Relaxed structures: HfNb2VN4

One point defect at a time was put into HfNb2VN4: Nb vacancy (site 1 of 2); Hf-on-Nb antisite (site 1 of 2); N interstitial. The perfect cell has 32 atoms. Its lattice was held, and the atoms relaxed.

A neutral Nb vacancy (site 1 of 2) in HfNb2VN4 (P3m1), 32-atom cell, relaxed in r2SCAN:
{"group": "P3m1", "cell": {"a": 5.929, "c": 10.907}, "sites": [["Hf", "1c", "2/3", "1/3", 0.6167], ["Hf", "3d", 0.1654, 0.3309, 0.6255], ["N", "1b", "1/3", "2/3", 0.2565], ["N", "1b", "1/3", "2/3", 0.4892], ["N", "1b", "1/3", "2/3", 0.7543], ["N", "1b", "1/3", "2/3", 0.9986], ["N", "3d", 0.3295, 0.1648, 0.2578], ["N", "3d", 0.3301, 0.165, 0.4885], ["N", "3d", 0.3437, 0.1719, 0.7502], ["N", "3d", 0.3459, 0.173, 0.0045], ["Nb", "1c", "2/3", "1/3", 0.132], ["Nb", "3d", 0.1654, 0.3308, 0.1255], ["Nb", "3d", 0.5068, 0.0136, 0.8735], ["V", "1a", 0, 0, 0.3762], ["V", "3d", 0.0038, 0.5019, 0.3748]]}

A neutral Nb vacancy (site 1 of 2) in HfNb2VN4 (P3m1), 32-atom cell, relaxed in PBEsol:
{"group": "P3m1", "cell": {"a": 5.9, "c": 10.798}, "sites": [["Hf", "1c", "2/3", "1/3", 0.6172], ["Hf", "3d", 0.1655, 0.331, 0.6251], ["N", "1b", "1/3", "2/3", 0.256], ["N", "1b", "1/3", "2/3", 0.4883], ["N", "1b", "1/3", "2/3", 0.7546], ["N", "1b", "1/3", "2/3", 0.9996], ["N", "3d", 0.3294, 0.1647, 0.2575], ["N", "3d", 0.3302, 0.1651, 0.4874], ["N", "3d", 0.3426, 0.1713, 0.7508], ["N", "3d", 0.3445, 0.1722, 0.0051], ["Nb", "1c", "2/3", "1/3", 0.1324], ["Nb", "3d", 0.1654, 0.3309, 0.1257], ["Nb", "3d", 0.5059, 0.0118, 0.8742], ["V", "1a", 0, 0, 0.3756], ["V", "3d", 0.003, 0.5015, 0.3746]]}

A neutral Hf-on-Nb antisite (site 1 of 2) in HfNb2VN4 (P3m1), 32-atom cell, relaxed in r2SCAN:
{"group": "P3m1", "cell": {"a": 5.929, "c": 10.907}, "sites": [["Hf", "1a", 0, 0, 0.8753], ["Hf", "1c", "2/3", "1/3", 0.6196], ["Hf", "3d", 0.1666, 0.3332, 0.6189], ["N", "1b", "1/3", "2/3", 0.003], ["N", "1b", "1/3", "2/3", 0.2584], ["N", "1b", "1/3", "2/3", 0.488], ["N", "1b", "1/3", "2/3", 0.7493], ["N", "3d", 0.3328, 0.1664, 0.2586], ["N", "3d", 0.3329, 0.1664, 0.4879], ["N", "3d", 0.3353, 0.1677, 0.7488], ["N", "3d", 0.3368, 0.1684, 0.0047], ["Nb", "1c", "2/3", "1/3", 0.1316], ["Nb", "3d", 0.0015, 0.5007, 0.8738], ["Nb", "3d", 0.1668, 0.3335, 0.1313], ["V", "1a", 0, 0, 0.3754], ["V", "3d", 0.5, 0, 0.3758]]}

A neutral Hf-on-Nb antisite (site 1 of 2) in HfNb2VN4 (P3m1), 32-atom cell, relaxed in PBEsol:
{"group": "P3m1", "cell": {"a": 5.9, "c": 10.798}, "sites": [["Hf", "1a", 0, 0, 0.8758], ["Hf", "1c", "2/3", "1/3", 0.6192], ["Hf", "3d", 0.1666, 0.3332, 0.6189], ["N", "1b", "1/3", "2/3", 0.0034], ["N", "1b", "1/3", "2/3", 0.2581], ["N", "1b", "1/3", "2/3", 0.4871], ["N", "1b", "1/3", "2/3", 0.7502], ["N", "3d", 0.3326, 0.1663, 0.2582], ["N", "3d", 0.3328, 0.1664, 0.4869], ["N", "3d", 0.3359, 0.1679, 0.7496], ["N", "3d", 0.3375, 0.1688, 0.0052], ["Nb", "1c", "2/3", "1/3", 0.1319], ["Nb", "3d", 0.0009, 0.5005, 0.8743], ["Nb", "3d", 0.1668, 0.3336, 0.1313], ["V", "1a", 0, 0, 0.3751], ["V", "3d", 0.0001, 0.5, 0.3754]]}

A neutral N interstitial in HfNb2VN4 (P3m1), 32-atom cell, relaxed in r2SCAN:
33
Lattice="2.9644 -5.1346 0 -5.9289 0 0 0 0 -10.9068" pbc="T T T"
N -3.011 -3.444 -10.898
N -0.043 -3.444 -10.898
N -1.527 -0.874 -10.898
Nb -1.527 -4.377 -9.488
Nb 1.437 -4.325 -9.508
Nb -2.927 -1.824 -9.406
Nb -0.127 -1.824 -9.406
N -3.005 -3.523 -8.119
N -0.049 -3.523 -8.119
N -4.492 -0.929 -8.142
N -1.527 -0.891 -8.095
Hf -1.527 -2.646 -6.665
Hf 1.437 -2.634 -6.693
Hf -3.015 -0.077 -6.686
Hf -0.039 -0.077 -6.686
N -3.011 -3.462 -5.278
N -0.043 -3.462 -5.278
N -4.492 -0.899 -5.27
N -1.527 -0.89 -5.281
V -1.527 -4.287 -4.061
V 1.437 -4.273 -4.095
V -3.017 -1.717 -4.05
V -0.038 -1.717 -4.05
N -3.015 -3.356 -2.797
N -0.039 -3.356 -2.797
N -1.527 -0.872 -2.822
N -4.492 -0.83 -2.766
Nb 0.044 -5.048 -1.5
Nb 2.83 -5.048 -1.5
Nb -1.527 -2.568 -1.391
Nb 1.437 -2.5 -1.387
N -5.149 -0.873 -0.012
N -3.835 -0.873 -0.012

A neutral N interstitial in HfNb2VN4 (P3m1), 32-atom cell, relaxed in PBEsol:
33
Lattice="2.9501 -5.1098 0 -5.9002 0 0 0 0 -10.7975" pbc="T T T"
N -2.996 -3.428 -10.793
N -0.044 -3.428 -10.793
N -1.52 -0.868 -10.795
Nb -1.52 -4.363 -9.398
Nb 1.43 -4.308 -9.418
Nb -2.911 -1.82 -9.308
Nb -0.128 -1.82 -9.308
N -4.47 -0.928 -8.065
N -2.99 -3.512 -8.041
N -0.049 -3.512 -8.041
N -1.52 -0.886 -8.015
Hf -1.52 -2.633 -6.599
Hf 1.43 -2.624 -6.628
Hf -3.001 -0.076 -6.618
Hf -0.038 -0.076 -6.618
N -2.996 -3.445 -5.216
N -0.043 -3.445 -5.216
N -4.47 -0.895 -5.209
N -1.52 -0.888 -5.22
V 1.43 -4.252 -4.052
V -1.52 -4.263 -4.013
V -3.001 -1.709 -4.007
V -0.038 -1.709 -4.007
N -3.001 -3.334 -2.769
N -0.039 -3.334 -2.769
N -1.52 -0.87 -2.796
N -4.47 -0.822 -2.738
Nb 0.046 -5.019 -1.494
Nb 2.815 -5.019 -1.494
Nb -1.52 -2.55 -1.375
Nb 1.43 -2.481 -1.369
N -5.128 -0.868 -0.015
N -3.812 -0.868 -0.015
